Relaxed structures: RuNiSi

In RuNiSi, one Ni atom in 8 (site 4 of 4) was replaced by Al or Mn. All runs used one cell of 24 atoms, in which the atoms and the lattice relaxed.

Al substituting for Ni (site 4 of 4) in RuNiSi (Pm), 1 in 8, relaxed in PBEsol:
24
Lattice="5.0259 -3.8301 0.1269 -5.0259 -3.8301 -0.1269 -0.184 3.8301 -7.4737" pbc="T T T"
Ru 0.717 -1.977 -6.968
Ru 0.717 1.977 -6.968
Si -1.746 -1.927 -6.678
Si -1.746 1.927 -6.678
Ni -2.912 0 -5.837
Ni 2.142 0 -5.723
Ni -0.339 -3.83 -5.355
Ni -0.362 0 -5.447
Si -4.172 -2.019 -4.689
Si 0.854 -1.811 -4.562
Ru -1.742 -1.864 -4.25
Ru 3.284 -1.966 -4.123
Al 1.702 -3.83 -3.235
Ni 1.615 0 -3.225
Si -0.806 0 -2.958
Si -1.181 -3.83 -2.942
Ru 0.194 -5.639 -2.205
Ru 0.194 -2.022 -2.205
Ni -2.366 -1.908 -1.664
Ni 2.66 -1.922 -1.537
Si -3.532 -3.83 -1.011
Si 1.522 -3.83 -0.601
Ru -0.967 -3.83 -0.451
Ru 4.06 -3.83 -0.373

Mn substituting for Ni (site 4 of 4) in RuNiSi (Pm), 1 in 8, spin-polarized, relaxed in PBEsol:
24
Lattice="5.0112 -3.8584 0.0462 -5.0112 -3.8584 -0.0462 -0.0667 3.8584 -7.3832" pbc="T T T"
Ru 0.866 -1.943 -6.888
Ru 0.866 1.943 -6.888
Si -1.59 -1.935 -6.598
Si -1.59 1.935 -6.598
Ni -2.756 0 -5.762
Ni 2.261 0 -5.69
Ni -0.243 0 -5.334
Ni -0.177 -3.858 -5.249
Si -4.091 -2.015 -4.508
Si 0.92 -1.844 -4.461
Ru 3.316 -1.961 -4.161
Ru -1.695 -1.898 -4.207
Mn 1.635 -3.858 -3.226
Ni 1.67 0 -3.182
Si -1.055 -3.858 -2.936
Si -0.948 0 -2.915
Ru 0.184 -5.762 -2.145
Ru 0.184 -1.955 -2.145
Ni 2.658 -1.955 -1.585
Ni -2.353 -1.904 -1.631
Si -3.502 -3.858 -0.887
Si 1.521 -3.858 -0.738
Ru -0.957 -3.858 -0.468
Ru 4.074 -3.858 -0.395
